Relaxed structures: SiO2

A uniaxial stress strained SiO2 along [010]. Positive strain is tensile. The atoms and the rest of the lattice relaxed, so that the only stress is the imposed one.

SiO2 (Pna21), +1.2% uniaxial strain along [010], relaxed in PBEsol (VASP):
{"group": "Pna2_1", "cell": {"a": 5.104, "b": 7.153, "c": 5.064}, "sites": [["O", "4a", 0.0121, 0.548, 0.2994], ["O", "4a", 0.171, 0.2075, 0.451], ["Si", "4a", 0.0375, 0.625, 0.9996]]}

SiO2 (Pna21), +2.4% uniaxial strain along [010], relaxed in PBEsol (VASP):
{"group": "Pna2_1", "cell": {"a": 5.116, "b": 7.238, "c": 5.066}, "sites": [["O", "4a", 0.0104, 0.5456, 0.2976], ["O", "4a", 0.1784, 0.2119, 0.4529], ["Si", "4a", 0.0336, 0.6251, 0.9995]]}

SiO2 (Pna21), +3.6% uniaxial strain along [010], relaxed in PBEsol (VASP) (doubtful):
{"group": "Pna2_1", "cell": {"a": 5.122, "b": 7.323, "c": 5.067}, "sites": [["O", "4a", 0.0089, 0.5431, 0.2955], ["O", "4a", 0.1849, 0.2158, 0.4551], ["Si", "4a", 0.0302, 0.6251, 0.9994]]}

SiO2 (Pna21), +3.6% uniaxial strain along [010], other dimensions held, relaxed in PBEsol (VASP):
{"group": "Pna2_1", "cell": {"a": 5.104, "b": 7.323, "c": 5.06}, "sites": [["O", "4a", 0.0095, 0.5433, 0.2959], ["O", "4a", 0.1809, 0.2139, 0.4547], ["Si", "4a", 0.0321, 0.625, 0.9993]]}
